Relaxed structures: Cr2Ga2SeS5

In Cr2Ga2SeS5, the spins of the Cr atoms were started parallel, alternating in sign from one plane of Cr to the next, or absent. Indices refer to the conventional cell of the ordered crystal (Cm). The atoms, the lattice and the sizes of the moments relaxed in each state.

Cr2Ga2SeS5 (Cm), spins ferromagnetic, relaxed in r2SCAN+rVV10 (VASP):
{"group": "Cm", "cell": {"a": 18.415, "b": 3.623, "c": 5.935, "beta": 91.69}, "sites": [["Cr", "2a", 0.1745, 0.5, 0.4268], ["Cr", "2a", 0.3283, 0, 0.942], ["Ga", "2a", 0.1203, 0, 0.0003], ["Ga", "2a", 0.3805, 0.5, 0.5078], ["S", "2a", 0.0692, 0.5, 0.1658], ["S", "2a", 0.2289, 0, 0.2057], ["S", "2a", 0.2738, 0.5, 0.7086], ["S", "2a", 0.3901, 0.5, 0.1336], ["S", "2a", 0.4309, 0, 0.6868], ["Se", "2a", 0.1036, 0, 0.6096]]}

Cr2Ga2SeS5 (Cm), spins ferromagnetic, relaxed in rev-vdW-DF2 (VASP):
{"group": "Cm", "cell": {"a": 18.256, "b": 3.625, "c": 5.948, "beta": 91.49}, "sites": [["Cr", "2a", 0.1749, 0.5, 0.4279], ["Cr", "2a", 0.328, 0, 0.9409], ["Ga", "2a", 0.1199, 0, 0.0012], ["Ga", "2a", 0.381, 0.5, 0.504], ["S", "2a", 0.0681, 0.5, 0.1724], ["S", "2a", 0.2298, 0, 0.2087], ["S", "2a", 0.2731, 0.5, 0.7101], ["S", "2a", 0.3909, 0.5, 0.1269], ["S", "2a", 0.4318, 0, 0.6878], ["Se", "2a", 0.1026, 0, 0.6074]]}

Cr2Ga2SeS5 (Cm), spins ferromagnetic, relaxed in LDA (SIESTA):
{"group": "Cm", "cell": {"a": 17.761, "b": 3.568, "c": 5.885, "beta": 92.61}, "sites": [["Cr", "2a", 0.1749, 0.5, 0.4224], ["Cr", "2a", 0.3285, 0, 0.9454], ["Ga", "2a", 0.1195, 0, 0.9927], ["Ga", "2a", 0.3814, 0.5, 0.5097], ["S", "2a", 0.0659, 0.5, 0.1633], ["S", "2a", 0.2312, 0, 0.211], ["S", "2a", 0.2719, 0.5, 0.7143], ["S", "2a", 0.3928, 0.5, 0.1314], ["S", "2a", 0.4339, 0, 0.7007], ["Se", "2a", 0.1001, 0, 0.5964]]}

Cr2Ga2SeS5 (Cm), spins alternating (001) planes, relaxed in r2SCAN+rVV10 (VASP):
{"group": "Cm", "cell": {"a": 18.415, "b": 3.62, "c": 5.933, "beta": 91.76}, "sites": [["Cr", "2a", 0.1742, 0.5, 0.4256], ["Cr", "2a", 0.3285, 0, 0.9419], ["Ga", "2a", 0.1208, 0, 0.0002], ["Ga", "2a", 0.38, 0.5, 0.5086], ["S", "2a", 0.069, 0.5, 0.1643], ["S", "2a", 0.2294, 0, 0.2066], ["S", "2a", 0.2734, 0.5, 0.7099], ["S", "2a", 0.39, 0.5, 0.1341], ["S", "2a", 0.4309, 0, 0.6869], ["Se", "2a", 0.1038, 0, 0.6091]]}

Cr2Ga2SeS5 (Cm), spins alternating (001) planes, relaxed in rev-vdW-DF2 (VASP):
{"group": "Cm", "cell": {"a": 18.232, "b": 3.619, "c": 5.945, "beta": 91.38}, "sites": [["Cr", "2a", 0.1748, 0.5, 0.4273], ["Cr", "2a", 0.328, 0, 0.94], ["Ga", "2a", 0.1205, 0, 0.0025], ["Ga", "2a", 0.3804, 0.5, 0.5035], ["S", "2a", 0.0678, 0.5, 0.1724], ["S", "2a", 0.2307, 0, 0.2102], ["S", "2a", 0.2723, 0.5, 0.7119], ["S", "2a", 0.3906, 0.5, 0.1255], ["S", "2a", 0.4319, 0, 0.6858], ["Se", "2a", 0.103, 0, 0.6081]]}

Cr2Ga2SeS5 (Cm), spins alternating (001) planes, relaxed in LDA (SIESTA):
{"group": "Cm", "cell": {"a": 17.709, "b": 3.562, "c": 5.881, "beta": 92.24}, "sites": [["Cr", "2a", 0.1752, 0.5, 0.4227], ["Cr", "2a", 0.3281, 0, 0.9429], ["Ga", "2a", 0.1203, 0, 0.9965], ["Ga", "2a", 0.3803, 0.5, 0.5067], ["S", "2a", 0.0656, 0.5, 0.166], ["S", "2a", 0.2327, 0, 0.2139], ["S", "2a", 0.2706, 0.5, 0.717], ["S", "2a", 0.3922, 0.5, 0.127], ["S", "2a", 0.4338, 0, 0.6951], ["Se", "2a", 0.1009, 0, 0.5995]]}

Cr2Ga2SeS5 (Cm), no spin, relaxed in r2SCAN+rVV10 (VASP):
{"group": "Cm", "cell": {"a": 16.842, "b": 3.412, "c": 6.231, "beta": 96.77}, "sites": [["Cr", "2a", 0.1879, 0.5, 0.0202], ["Cr", "2a", 0.3103, 0, 0.5611], ["Ga", "2a", 0.1304, 0, 0.511], ["Ga", "2a", 0.3656, 0.5, 0.0752], ["S", "2a", 0.0879, 0.5, 0.2887], ["S", "2a", 0.1008, 0, 0.8565], ["S", "2a", 0.2484, 0, 0.2296], ["S", "2a", 0.2508, 0.5, 0.7297], ["S", "2a", 0.4101, 0, 0.8863], ["Se", "2a", 0.4076, 0.5, 0.4544]]}

Cr2Ga2SeS5 (Cm), no spin, relaxed in rev-vdW-DF2 (VASP):
{"group": "Cm", "cell": {"a": 16.68, "b": 3.421, "c": 6.271, "beta": 96.73}, "sites": [["Cr", "2a", 0.1904, 0.5, 0.4377], ["Cr", "2a", 0.312, 0, 0.978], ["Ga", "2a", 0.1337, 0, 0.9249], ["Ga", "2a", 0.3696, 0.5, 0.4894], ["S", "2a", 0.0887, 0.5, 0.1193], ["S", "2a", 0.2488, 0, 0.2679], ["S", "2a", 0.2521, 0.5, 0.7694], ["S", "2a", 0.3999, 0.5, 0.141], ["S", "2a", 0.4136, 0, 0.7162], ["Se", "2a", 0.0913, 0, 0.5433]]}

Cr2Ga2SeS5 (Cm), no spin, relaxed in LDA (SIESTA):
{"group": "Cm", "cell": {"a": 16.174, "b": 3.359, "c": 6.222, "beta": 96.92}, "sites": [["Cr", "2a", 0.188, 0.5, 0.0229], ["Cr", "2a", 0.3098, 0, 0.5646], ["Ga", "2a", 0.1307, 0, 0.5115], ["Ga", "2a", 0.3648, 0.5, 0.0755], ["S", "2a", 0.0847, 0.5, 0.2785], ["S", "2a", 0.0976, 0, 0.8605], ["S", "2a", 0.2487, 0, 0.2327], ["S", "2a", 0.2501, 0.5, 0.7313], ["S", "2a", 0.4129, 0, 0.8787], ["Se", "2a", 0.4127, 0.5, 0.4566]]}
